Relaxed structures: LiCu3

Shear strain was applied to LiCu3 between [110] and [001]. The strain is the decrease of the right angle between them, in hundredths of a radian. Only the atoms relaxed in the strained cells.

LiCu3 (Pm-3m), relaxed in vdW-DF2 (VASP):
{"group": "Pm-3m", "cell": {"a": 3.757}, "sites": [["Cu", "3c", 0, 0.5, 0.5], ["Li", "1a", 0, 0, 0]]}

LiCu3 (Pm-3m), relaxed in rev-vdW-DF2 (CP2K):
{"group": "Pm-3m", "cell": {"a": 3.634}, "sites": [["Cu", "3c", 0, 0.5, 0.5], ["Li", "1a", 0, 0, 0]]}

LiCu3 (Pm-3m), +1.2% shear strain between [110] and [001], relaxed in r2SCAN (our DFT code):
{"group": "C2/m", "cell": {"a": 5.071, "b": 5.071, "c": 3.586, "beta": 90.69}, "sites": [["Cu", "2b", 0, 0.5, 0], ["Cu", "4f", 0.25, 0.25, 0.5], ["Li", "2a", 0, 0, 0]]}

LiCu3 (Pm-3m), +1.2% shear strain between [110] and [001], relaxed in PBEsol (VASP):
{"group": "C2/m", "cell": {"a": 5.058, "b": 5.057, "c": 3.576, "beta": 90.69}, "sites": [["Cu", "2b", 0, 0.5, 0], ["Cu", "4f", 0.25, 0.25, 0.5], ["Li", "2a", 0, 0, 0]]}

LiCu3 (Pm-3m), +1.2% shear strain between [110] and [001], relaxed in vdW-DF2 (VASP):
{"group": "C2/m", "cell": {"a": 5.313, "b": 5.313, "c": 3.757, "beta": 90.69}, "sites": [["Cu", "2b", 0, 0.5, 0], ["Cu", "4f", 0.25, 0.25, 0.5], ["Li", "2a", 0, 0, 0]]}

LiCu3 (Pm-3m), +1.2% shear strain between [110] and [001], relaxed in LAK (VASP):
{"group": "C2/m", "cell": {"a": 5.19, "b": 5.19, "c": 3.67, "beta": 90.69}, "sites": [["Cu", "2b", 0, 0.5, 0], ["Cu", "4f", 0.25, 0.25, 0.5], ["Li", "2a", 0, 0, 0]]}

LiCu3 (Pm-3m), +1.2% shear strain between [110] and [001], relaxed in HSE06 (our DFT code):
{"group": "C2/m", "cell": {"a": 5.165, "b": 5.165, "c": 3.652, "beta": 90.69}, "sites": [["Cu", "2b", 0, 0.5, 0], ["Cu", "4f", 0.25, 0.25, 0.5], ["Li", "2a", 0, 0, 0]]}

LiCu3 (Pm-3m), +2.4% shear strain between [110] and [001], relaxed in r2SCAN (our DFT code):
{"group": "C2/m", "cell": {"a": 5.071, "b": 5.071, "c": 3.586, "beta": 91.38}, "sites": [["Cu", "2b", 0, 0.5, 0], ["Cu", "4f", 0.25, 0.25, 0.5], ["Li", "2a", 0, 0, 0]]}

LiCu3 (Pm-3m), +2.4% shear strain between [110] and [001], relaxed in PBEsol (VASP):
{"group": "C2/m", "cell": {"a": 5.058, "b": 5.057, "c": 3.576, "beta": 91.38}, "sites": [["Cu", "2b", 0, 0.5, 0], ["Cu", "4f", 0.25, 0.25, 0.5], ["Li", "2a", 0, 0, 0]]}

LiCu3 (Pm-3m), +2.4% shear strain between [110] and [001], relaxed in vdW-DF2 (VASP):
{"group": "C2/m", "cell": {"a": 5.313, "b": 5.313, "c": 3.757, "beta": 91.38}, "sites": [["Cu", "2b", 0, 0.5, 0], ["Cu", "4f", 0.25, 0.25, 0.5], ["Li", "2a", 0, 0, 0]]}

LiCu3 (Pm-3m), +2.4% shear strain between [110] and [001], relaxed in LAK (VASP):
{"group": "C2/m", "cell": {"a": 5.19, "b": 5.19, "c": 3.67, "beta": 91.38}, "sites": [["Cu", "2b", 0, 0.5, 0], ["Cu", "4f", 0.25, 0.25, 0.5], ["Li", "2a", 0, 0, 0]]}

LiCu3 (Pm-3m), +2.4% shear strain between [110] and [001], relaxed in HSE06 (our DFT code):
{"group": "C2/m", "cell": {"a": 5.165, "b": 5.165, "c": 3.652, "beta": 91.38}, "sites": [["Cu", "2b", 0, 0.5, 0], ["Cu", "4f", 0.25, 0.25, 0.5], ["Li", "2a", 0, 0, 0]]}

LiCu3 (Pm-3m), +3.6% shear strain between [110] and [001], relaxed in r2SCAN (our DFT code):
{"group": "C2/m", "cell": {"a": 5.072, "b": 5.071, "c": 3.586, "beta": 92.06}, "sites": [["Cu", "2b", 0, 0.5, 0], ["Cu", "4f", 0.25, 0.25, 0.5], ["Li", "2a", 0, 0, 0]]}

LiCu3 (Pm-3m), +3.6% shear strain between [110] and [001], relaxed in PBEsol (VASP):
{"group": "C2/m", "cell": {"a": 5.058, "b": 5.057, "c": 3.577, "beta": 92.06}, "sites": [["Cu", "2b", 0, 0.5, 0], ["Cu", "4f", 0.25, 0.25, 0.5], ["Li", "2a", 0, 0, 0]]}

LiCu3 (Pm-3m), +3.6% shear strain between [110] and [001], relaxed in vdW-DF2 (VASP):
{"group": "C2/m", "cell": {"a": 5.314, "b": 5.313, "c": 3.757, "beta": 92.06}, "sites": [["Cu", "2b", 0, 0.5, 0], ["Cu", "4f", 0.25, 0.25, 0.5], ["Li", "2a", 0, 0, 0]]}

LiCu3 (Pm-3m), +3.6% shear strain between [110] and [001], relaxed in LAK (VASP):
{"group": "C2/m", "cell": {"a": 5.19, "b": 5.19, "c": 3.67, "beta": 92.06}, "sites": [["Cu", "2b", 0, 0.5, 0], ["Cu", "4f", 0.25, 0.25, 0.5], ["Li", "2a", 0, 0, 0]]}

LiCu3 (Pm-3m), +3.6% shear strain between [110] and [001], relaxed in HSE06 (our DFT code):
{"group": "C2/m", "cell": {"a": 5.166, "b": 5.165, "c": 3.653, "beta": 92.06}, "sites": [["Cu", "2b", 0, 0.5, 0], ["Cu", "4f", 0.25, 0.25, 0.5], ["Li", "2a", 0, 0, 0]]}

LiCu3 (Pm-3m), +3.6% shear strain between [110] and [001], relaxed in rev-vdW-DF2 (CP2K):
{"group": "C2/m", "cell": {"a": 5.14, "b": 5.14, "c": 3.635, "beta": 92.06}, "sites": [["Cu", "2b", 0, 0.5, 0], ["Cu", "4f", 0.25, 0.25, 0.5], ["Li", "2a", 0, 0, 0]]}
